Relaxed structures: TiW2NbO8

Films of TiW2NbO8 were cut with (010) or (100) faces. Each has the bulk's composition, and bare surfaces. Indices refer to the conventional cell of the ordered crystal (Cmm2). On the tetragonal axes of the simpler crystal in which Ti and Nb aren't told apart, (010) is of the type {110} and (100) is of the type {110}. The in-plane lattice was held at the bulk's, and all atoms relaxed.

The (100) surface of TiW2NbO8 (Cmm2), 10.1 Å film, relaxed in r2SCAN:
36
Lattice="6.874 0 0 0 5.7609 0 0 0 22.6583" pbc="T T F"
O 0 1.467 6.673
O 0 4.391 6.686
O 2.055 0.025 7.806
O 4.819 0.025 7.806
W 0 0.082 7.827
Ti 0 2.976 7.85
O 1.929 2.83 7.852
O 4.945 2.83 7.852
W 3.437 1.576 7.997
Nb 3.437 4.179 8.123
O 0 1.386 9.33
O 0 4.376 9.276
O 3.437 1.376 9.83
O 3.437 4.291 9.982
O 1.429 0.038 11.329
O 5.445 0.038 11.329
W 3.437 0.064 11.329
W 0 1.531 11.329
Ti 3.437 2.647 11.329
O 1.521 2.839 11.329
O 5.353 2.839 11.329
Nb 0 4.155 11.329
O 3.437 4.291 12.676
O 3.437 1.376 12.828
O 0 1.386 13.328
O 0 4.376 13.382
Nb 3.437 4.179 14.535
W 3.437 1.576 14.662
W 0 0.082 14.831
O 1.929 2.83 14.806
O 4.945 2.83 14.806
Ti 0 2.976 14.809
O 2.055 0.025 14.853
O 4.819 0.025 14.853
O 0 1.467 15.985
O 0 4.391 15.973

The (100) surface of TiW2NbO8 (Cmm2), 10.1 Å film, relaxed in PBEsol:
36
Lattice="6.858 0 0 0 5.7239 0 0 0 22.6583" pbc="T T F"
O 0 1.469 6.666
O 0 4.361 6.674
O 2.049 0.017 7.802
O 4.809 0.017 7.802
W 0 0.085 7.836
O 1.934 2.806 7.849
O 4.924 2.806 7.849
Ti 0 2.962 7.839
W 3.429 1.545 8.009
Nb 3.429 4.162 8.118
O 0 1.373 9.335
O 0 4.357 9.28
O 3.429 1.364 9.843
O 3.429 4.264 9.978
O 1.432 0.04 11.329
W 3.429 0.048 11.329
O 5.426 0.04 11.329
W 0 1.511 11.329
Ti 3.429 2.649 11.329
O 1.514 2.83 11.329
O 5.344 2.83 11.329
Nb 0 4.149 11.329
O 3.429 4.264 12.68
O 3.429 1.364 12.815
O 0 1.373 13.324
O 0 4.357 13.379
Nb 3.429 4.162 14.54
W 3.429 1.545 14.649
W 0 0.085 14.822
O 1.934 2.806 14.809
O 4.924 2.806 14.809
Ti 0 2.962 14.819
O 2.049 0.017 14.856
O 4.809 0.017 14.856
O 0 1.469 15.993
O 0 4.361 15.984
